Relaxed structures: C38H52N2S2

In C38H52N2S2, every S atom was replaced by O, Se or Te. Each began in the structure of C38H52N2S2, and the atoms and the lattice relaxed within its symmetry.

C38H52N2S2 (P-1), relaxed in HSE06+D3 (VASP):
{"group": "P-1", "cell": {"a": 5.89, "b": 11.56, "c": 12.164, "alpha": 95.98, "beta": 91.73, "gamma": 99.24}, "sites": [["C", "2i", 0.0046, 0.3229, 0.3122], ["C", "2i", 0.0252, 0.9731, 0.2373], ["C", "2i", 0.0372, 0.3386, 0.4361], ["C", "2i", 0.0575, 0.0021, 0.362], ["C", "2i", 0.0707, 0.3771, 0.8692], ["C", "2i", 0.0888, 0.675, 0.3787], ["C", "2i", 0.1328, 0.3757, 0.6616], ["C", "2i", 0.1352, 0.6935, 0.492], ["C", "2i", 0.1937, 0.4177, 0.9703], ["C", "2i", 0.1974, 0.4006, 0.7789], ["C", "2i", 0.2196, 0.081, 0.8024], ["C", "2i", 0.2332, 0.735, 0.7338], ["C", "2i", 0.249, 0.1041, 0.9276], ["C", "2i", 0.2518, 0.7527, 0.8594], ["C", "2i", 0.2525, 0.3893, 0.485], ["C", "2i", 0.3013, 0.06, 0.3993], ["C", "2i", 0.4146, 0.4731, 0.9576], ["C", "2i", 0.4889, 0.1639, 0.9699], ["C", "2i", 0.4893, 0.8127, 0.9047], ["H", "2i", 0.0112, 0.9214, 0.4016], ["H", "2i", 0.0487, 0.4093, 0.2818], ["H", "2i", 0.0634, 0.9397, 0.6095], ["H", "2i", 0.0773, 0.0532, 0.1971], ["H", "2i", 0.1059, 0.6677, 0.1366], ["H", "2i", 0.1228, 0.8051, 0.8902], ["H", "2i", 0.1229, 0.4076, 0.0503], ["H", "2i", 0.1236, 0.1589, 0.9581], ["H", "2i", 0.1321, 0.2711, 0.2783], ["H", "2i", 0.1429, 0.9128, 0.2092], ["H", "2i", 0.2056, 0.0207, 0.9634], ["H", "2i", 0.2104, 0.6671, 0.8916], ["H", "2i", 0.224, 0.6981, 0.3227], ["H", "2i", 0.2695, 0.1636, 0.7659], ["H", "2i", 0.2787, 0.8206, 0.7024], ["H", "2i", 0.3076, 0.7321, 0.5233], ["H", "2i", 0.3192, 0.0838, 0.4887], ["H", "2i", 0.3386, 0.0225, 0.7719], ["H", "2i", 0.3509, 0.1406, 0.3601], ["H", "2i", 0.3607, 0.6814, 0.7036], ["H", "2i", 0.3835, 0.2421, 0.1236], ["H", "2i", 0.3841, 0.8906, 0.0591], ["H", "2i", 0.3925, 0.4189, 0.433], ["H", "2i", 0.4251, 0.0015, 0.3771], ["H", "2i", 0.4649, 0.1039, 0.1308], ["H", "2i", 0.4685, 0.7525, 0.0658], ["N", "2i", 0.3003, 0.4075, 0.5931], ["S", "2i", 0.4705, 0.4719, 0.8194]]}

C38H52N2O2 (P-1), relaxed in rVV10 (our DFT code):
{"group": "P-1", "cell": {"a": 6.078, "b": 11.257, "c": 11.694, "alpha": 94.87, "beta": 92.32, "gamma": 99.57}, "sites": [["C", "2i", 0.015, 0.3281, 0.3193], ["C", "2i", 0.0373, 0.9823, 0.237], ["C", "2i", 0.0481, 0.3439, 0.4491], ["C", "2i", 0.0643, 0.3707, 0.9004], ["C", "2i", 0.0751, 0.0123, 0.3671], ["C", "2i", 0.0775, 0.667, 0.3579], ["C", "2i", 0.1235, 0.6858, 0.4763], ["C", "2i", 0.142, 0.3813, 0.6852], ["C", "2i", 0.1916, 0.4015, 0.8088], ["C", "2i", 0.1977, 0.4139, 0.0024], ["C", "2i", 0.2047, 0.0748, 0.7995], ["C", "2i", 0.2234, 0.7241, 0.7273], ["C", "2i", 0.247, 0.0982, 0.9299], ["C", "2i", 0.249, 0.7456, 0.8586], ["C", "2i", 0.2605, 0.3926, 0.5007], ["C", "2i", 0.314, 0.0726, 0.4058], ["C", "2i", 0.4007, 0.4696, 0.9686], ["C", "2i", 0.4822, 0.165, 0.9681], ["C", "2i", 0.4835, 0.8101, 0.9011], ["H", "2i", 0.0309, 0.9284, 0.4092], ["H", "2i", 0.0425, 0.9284, 0.6034], ["H", "2i", 0.0699, 0.4167, 0.2865], ["H", "2i", 0.0848, 0.065, 0.193], ["H", "2i", 0.1058, 0.6781, 0.1052], ["H", "2i", 0.124, 0.1513, 0.965], ["H", "2i", 0.1246, 0.7999, 0.8902], ["H", "2i", 0.1304, 0.2695, 0.2849], ["H", "2i", 0.1499, 0.92, 0.2069], ["H", "2i", 0.1527, 0.4065, 0.0904], ["H", "2i", 0.2118, 0.6873, 0.2998], ["H", "2i", 0.2123, 0.6584, 0.8962], ["H", "2i", 0.2158, 0.0114, 0.9687], ["H", "2i", 0.2484, 0.1605, 0.7597], ["H", "2i", 0.2774, 0.8109, 0.6912], ["H", "2i", 0.2937, 0.7221, 0.5094], ["H", "2i", 0.3179, 0.0151, 0.7649], ["H", "2i", 0.3326, 0.0948, 0.4995], ["H", "2i", 0.3384, 0.6634, 0.6972], ["H", "2i", 0.3613, 0.1572, 0.3655], ["H", "2i", 0.393, 0.2449, 0.1303], ["H", "2i", 0.3931, 0.8886, 0.0645], ["H", "2i", 0.3981, 0.42, 0.4457], ["H", "2i", 0.4351, 0.0134, 0.3822], ["H", "2i", 0.479, 0.1037, 0.1382], ["H", "2i", 0.4865, 0.7489, 0.072], ["N", "2i", 0.31, 0.4113, 0.6144], ["O", "2i", 0.4009, 0.4623, 0.8499]]}

C38H52N2O2 (P-1), relaxed in r2SCAN+D3(BJ) (our DFT code):
{"group": "P-1", "cell": {"a": 6.308, "b": 11.136, "c": 11.561, "alpha": 93.08, "beta": 93.02, "gamma": 102.34}, "sites": [["C", "2i", 0.0122, 0.3284, 0.3201], ["C", "2i", 0.0289, 0.9827, 0.234], ["C", "2i", 0.0463, 0.3442, 0.4503], ["C", "2i", 0.0665, 0.3739, 0.9033], ["C", "2i", 0.0698, 0.0103, 0.3644], ["C", "2i", 0.0744, 0.6649, 0.3562], ["C", "2i", 0.1208, 0.6841, 0.4748], ["C", "2i", 0.1405, 0.3828, 0.6867], ["C", "2i", 0.1908, 0.4036, 0.8107], ["C", "2i", 0.2008, 0.4165, 0.0051], ["C", "2i", 0.2073, 0.0769, 0.8018], ["C", "2i", 0.2211, 0.7247, 0.726], ["C", "2i", 0.2496, 0.7437, 0.8576], ["C", "2i", 0.2521, 0.0981, 0.9325], ["C", "2i", 0.2547, 0.3916, 0.502], ["C", "2i", 0.3047, 0.0707, 0.402], ["C", "2i", 0.4005, 0.4705, 0.9693], ["C", "2i", 0.4797, 0.8099, 0.8992], ["C", "2i", 0.4822, 0.1682, 0.9696], ["H", "2i", 0.0214, 0.9244, 0.4072], ["H", "2i", 0.037, 0.9303, 0.6061], ["H", "2i", 0.0712, 0.4182, 0.2852], ["H", "2i", 0.077, 0.0678, 0.1894], ["H", "2i", 0.1015, 0.6739, 0.1013], ["H", "2i", 0.1175, 0.2694, 0.2873], ["H", "2i", 0.1337, 0.922, 0.2038], ["H", "2i", 0.1339, 0.7966, 0.8893], ["H", "2i", 0.1365, 0.1489, 0.9677], ["H", "2i", 0.1585, 0.4095, 0.0937], ["H", "2i", 0.2044, 0.6843, 0.2977], ["H", "2i", 0.2101, 0.6544, 0.8958], ["H", "2i", 0.2204, 0.0093, 0.9719], ["H", "2i", 0.2515, 0.1649, 0.7614], ["H", "2i", 0.2785, 0.8134, 0.689], ["H", "2i", 0.2873, 0.7198, 0.5081], ["H", "2i", 0.3129, 0.0191, 0.7671], ["H", "2i", 0.3265, 0.6644, 0.6962], ["H", "2i", 0.3276, 0.0904, 0.4959], ["H", "2i", 0.3556, 0.1575, 0.3613], ["H", "2i", 0.3894, 0.4174, 0.4467], ["H", "2i", 0.4006, 0.8826, 0.0639], ["H", "2i", 0.4053, 0.2433, 0.1329], ["H", "2i", 0.4144, 0.0113, 0.3772], ["H", "2i", 0.481, 0.1014, 0.1402], ["H", "2i", 0.4868, 0.7433, 0.0705], ["N", "2i", 0.3037, 0.411, 0.6158], ["O", "2i", 0.3968, 0.4629, 0.8508]]}

C38H52N2Se2 (P-1), relaxed in rVV10 (our DFT code):
{"group": "P-1", "cell": {"a": 5.804, "b": 11.397, "c": 12.425, "alpha": 96.11, "beta": 91.18, "gamma": 98.81}, "sites": [["C", "2i", 0.0007, 0.6804, 0.6879], ["C", "2i", 0.0214, 0.9698, 0.2399], ["C", "2i", 0.0298, 0.3354, 0.4343], ["C", "2i", 0.0488, 0.9987, 0.3632], ["C", "2i", 0.0684, 0.3757, 0.8631], ["C", "2i", 0.0998, 0.6812, 0.383], ["C", "2i", 0.1244, 0.3728, 0.6569], ["C", "2i", 0.1461, 0.6995, 0.4947], ["C", "2i", 0.1904, 0.3977, 0.7713], ["C", "2i", 0.1922, 0.4165, 0.9629], ["C", "2i", 0.2274, 0.0827, 0.8017], ["C", "2i", 0.2398, 0.7418, 0.7344], ["C", "2i", 0.2478, 0.3891, 0.482], ["C", "2i", 0.2486, 0.1052, 0.9255], ["C", "2i", 0.2524, 0.7572, 0.8585], ["C", "2i", 0.2973, 0.0559, 0.4008], ["C", "2i", 0.4192, 0.4739, 0.9567], ["C", "2i", 0.4925, 0.1623, 0.9702], ["C", "2i", 0.4935, 0.8153, 0.9059], ["H", "2i", 0.0013, 0.0837, 0.5984], ["H", "2i", 0.0388, 0.4083, 0.2826], ["H", "2i", 0.0743, 0.9408, 0.6089], ["H", "2i", 0.0802, 0.0515, 0.2012], ["H", "2i", 0.1114, 0.6698, 0.1406], ["H", "2i", 0.1129, 0.4043, 0.0405], ["H", "2i", 0.12, 0.8112, 0.8888], ["H", "2i", 0.1219, 0.1633, 0.9543], ["H", "2i", 0.1346, 0.2693, 0.2784], ["H", "2i", 0.1404, 0.9065, 0.2127], ["H", "2i", 0.1971, 0.0201, 0.9598], ["H", "2i", 0.2066, 0.669, 0.8882], ["H", "2i", 0.2367, 0.7071, 0.3275], ["H", "2i", 0.2824, 0.83, 0.705], ["H", "2i", 0.2844, 0.1669, 0.7667], ["H", "2i", 0.3135, 0.0789, 0.4891], ["H", "2i", 0.3202, 0.7406, 0.5255], ["H", "2i", 0.3479, 0.0212, 0.7727], ["H", "2i", 0.3501, 0.1384, 0.3631], ["H", "2i", 0.3749, 0.6894, 0.7045], ["H", "2i", 0.377, 0.2421, 0.1212], ["H", "2i", 0.3791, 0.8954, 0.0574], ["H", "2i", 0.3901, 0.4208, 0.4306], ["H", "2i", 0.4232, 0.9953, 0.3782], ["H", "2i", 0.4543, 0.0993, 0.1279], ["H", "2i", 0.4569, 0.7523, 0.0639], ["N", "2i", 0.2959, 0.4077, 0.5886], ["Se", "2i", 0.4998, 0.5235, 0.1922]]}

C38H52N2Te2 (P-1), relaxed in r2SCAN+D3(BJ) (our DFT code):
{"group": "P-1", "cell": {"a": 5.868, "b": 11.523, "c": 12.745, "alpha": 97.61, "beta": 91.51, "gamma": 100.7}, "sites": [["C", "2i", 0.0057, 0.9681, 0.2372], ["C", "2i", 0.0141, 0.3309, 0.4371], ["C", "2i", 0.0183, 0.6829, 0.6815], ["C", "2i", 0.0308, 0.9931, 0.3577], ["C", "2i", 0.0726, 0.3736, 0.8554], ["C", "2i", 0.1079, 0.6909, 0.3863], ["C", "2i", 0.1133, 0.3682, 0.6539], ["C", "2i", 0.1567, 0.7087, 0.4951], ["C", "2i", 0.1854, 0.395, 0.765], ["C", "2i", 0.1971, 0.4157, 0.9538], ["C", "2i", 0.2304, 0.3882, 0.4848], ["C", "2i", 0.2392, 0.0871, 0.8077], ["C", "2i", 0.2513, 0.7506, 0.7306], ["C", "2i", 0.2554, 0.1055, 0.9284], ["C", "2i", 0.2587, 0.7611, 0.851], ["C", "2i", 0.2788, 0.049, 0.3975], ["C", "2i", 0.4244, 0.4753, 0.9549], ["C", "2i", 0.495, 0.8219, 0.9024], ["C", "2i", 0.4956, 0.1637, 0.977], ["H", "2i", 0.0122, 0.4064, 0.2946], ["H", "2i", 0.0253, 0.0899, 0.6095], ["H", "2i", 0.0647, 0.0513, 0.2044], ["H", "2i", 0.0861, 0.9473, 0.6132], ["H", "2i", 0.1057, 0.6739, 0.1473], ["H", "2i", 0.1141, 0.4014, 0.0274], ["H", "2i", 0.1199, 0.2746, 0.2838], ["H", "2i", 0.124, 0.9087, 0.2088], ["H", "2i", 0.1256, 0.8104, 0.8813], ["H", "2i", 0.1302, 0.1604, 0.9575], ["H", "2i", 0.2015, 0.0193, 0.9568], ["H", "2i", 0.2129, 0.6718, 0.8744], ["H", "2i", 0.2397, 0.7219, 0.3333], ["H", "2i", 0.2889, 0.8397, 0.7068], ["H", "2i", 0.2955, 0.0692, 0.4837], ["H", "2i", 0.2961, 0.1727, 0.7788], ["H", "2i", 0.3284, 0.7536, 0.5264], ["H", "2i", 0.3365, 0.1319, 0.365], ["H", "2i", 0.3598, 0.0297, 0.7781], ["H", "2i", 0.3704, 0.4219, 0.436], ["H", "2i", 0.3745, 0.2299, 0.1265], ["H", "2i", 0.3766, 0.8893, 0.0526], ["H", "2i", 0.3893, 0.7047, 0.7008], ["H", "2i", 0.398, 0.9893, 0.3729], ["H", "2i", 0.4534, 0.7486, 0.0488], ["H", "2i", 0.4547, 0.0904, 0.1235], ["N", "2i", 0.2796, 0.4067, 0.5883], ["Te", "2i", 0.4752, 0.517, 0.201]]}
